Relaxed structures: PtPdSi2

One point defect at a time was put into PtPdSi2: Si vacancy (site 1 of 2); Si interstitial. The perfect cell has 32 atoms. Its lattice was held, and the atoms relaxed.

A neutral Si vacancy (site 1 of 2) in PtPdSi2 (Pmn21), 32-atom cell, relaxed in PBE (VASP):
31
Lattice="0 5.6197 6.0491 0 -5.6197 6.0491 7.1597 -5.6197 0" pbc="T T T"
Pt 1.79 -1.427 1.17
Pd 5.351 -4.206 1.822
Si 0.009 -0.416 2.575
Si 3.57 -0.416 2.575
Si 5.368 -2.447 3.513
Si 1.79 -2.404 3.566
Pt 7.151 -4.147 4.143
Pt 3.612 -4.231 4.215
Pd 3.588 -7.018 4.888
Pd 7.129 -7.001 4.881
Pd 3.611 -1.381 4.881
Pd 7.152 -1.398 4.888
Si 1.79 -5.225 5.563
Si 5.438 -5.213 5.552
Si 5.302 0.407 5.552
Si 0.011 -3.167 6.531
Si 3.569 -3.167 6.531
Si 0.076 2.347 6.47
Si 3.504 2.347 6.47
Pt 5.384 -7.014 7.242
Pt 5.355 -1.394 7.242
Pt 1.79 -1.437 7.312
Pd 1.79 -4.272 7.897
Pd 5.389 -4.206 7.871
Pd 1.79 1.435 7.952
Si 0.026 -0.367 8.558
Si 3.554 -0.367 8.558
Si 1.79 -2.478 9.568
Si 5.372 -2.447 9.562
Pt 3.588 -4.147 10.192
Pt 7.128 -4.231 10.264

A neutral Si interstitial in PtPdSi2 (Pmn21), 32-atom cell, relaxed in PBE (VASP):
33
Lattice="0 5.6197 6.0491 0 -5.6197 6.0491 7.1597 -5.6197 0" pbc="T T T"
Si 3.629 -3.241 0.48
Pt 1.925 -1.581 1.244
Pd 5.301 -4.159 1.972
Si 3.592 -0.516 2.629
Si 7.152 -6.19 2.733
Si 5.325 -2.347 3.526
Si 1.815 -2.462 3.578
Pt 3.627 -4.17 4.216
Pt 7.143 -4.189 4.27
Pd 3.709 -7.073 4.886
Pd 7.11 -1.406 4.857
Pd 0.12 -1.322 4.971
Pd 3.544 -1.314 4.973
Si 1.924 -5.499 5.182
Si 5.388 -5.144 5.621
Si 1.803 0.488 5.618
Si 5.289 0.487 5.587
Si 3.84 -3.172 6.457
Si 0.048 2.444 6.57
Si 7.138 -8.428 6.74
Pd 0.427 -5.01 6.848
Pt 5.338 -6.964 7.217
Pt 5.393 -1.387 7.219
Pt 1.814 -1.325 7.331
Si 2.234 -3.896 7.908
Pd 5.495 -4.229 7.955
Pd 1.823 1.37 7.966
Si 7.151 -5.98 8.628
Si 3.668 -0.391 8.632
Si 5.467 -2.425 9.571
Si 1.798 -2.338 9.652
Pt 3.513 -4.219 10.142
Pt 7.12 -4.165 10.253
